Tetragonal Ga4AlBi5 from first principles

This crystal was derived from Ga4AlN5 (I-4; itself made from GaN by substitution) by replacing N by Sb, then replacing Sb by Bi.

The geometry is from PBEsol (VASP, 450 eV cutoff) under symmetry constraints. Values from the machine-learned potential PET-MAD-S 1.6 follow a separate relaxation.

Computing times, on virtual CPUs of a shared server
Method | k-points | One run
PBEsol (VASP) | 6×6×6 | 2.7 min on 4 CPUs
LAK (VASP) | 6×6×6 | 7.1 min on 6 CPUs
PET-MAD-S 1.6 | n/a | under 1 s on 1 CPU
One run is the wall time to compute the 10-atom cell from scratch, at fixed geometry with those k-points, plus any analysis of its bands, orbitals and charges, which differs between methods.

The density of states is a broadened average over interpolated bands, and can be 20% or more from the value at the Fermi level itself. The orbitals' densities at the program's own Fermi level add up to more than the PBEsol density of states. Two such values in three are over 10% too low, and some by half.

{"space_group": "I-4 (No. 82)", "abc_angstrom": [10.017, 10.017, 6.335], "angles": [90, 90, 90], "sites": [["Bi", "2d", 0.5, 0, 0.25], ["Bi", "8g", 0.1003, 0.2005, 0.2487], ["Al", "2b", 0, 0, 0.5], ["Ga", "8g", 0.1, 0.6996, 0.0002]]}

Method | Formation energy (eV/atom) | Volume per atom (Å³) | Bulk modulus (GPa) | Density of states at E_F (states/eV per atom)
PBEsol | 0.066 | 31.78 | n/a | 0.07
PET-MAD-S 1.6 | −0.023 | 32.19 | 41 | n/a

It has no band gap in PBEsol.

At 0 K, PET-MAD-S 1.6 finds no imaginary vibration in a supercell of 80 atoms. In PBEsol it is unstable against its elements.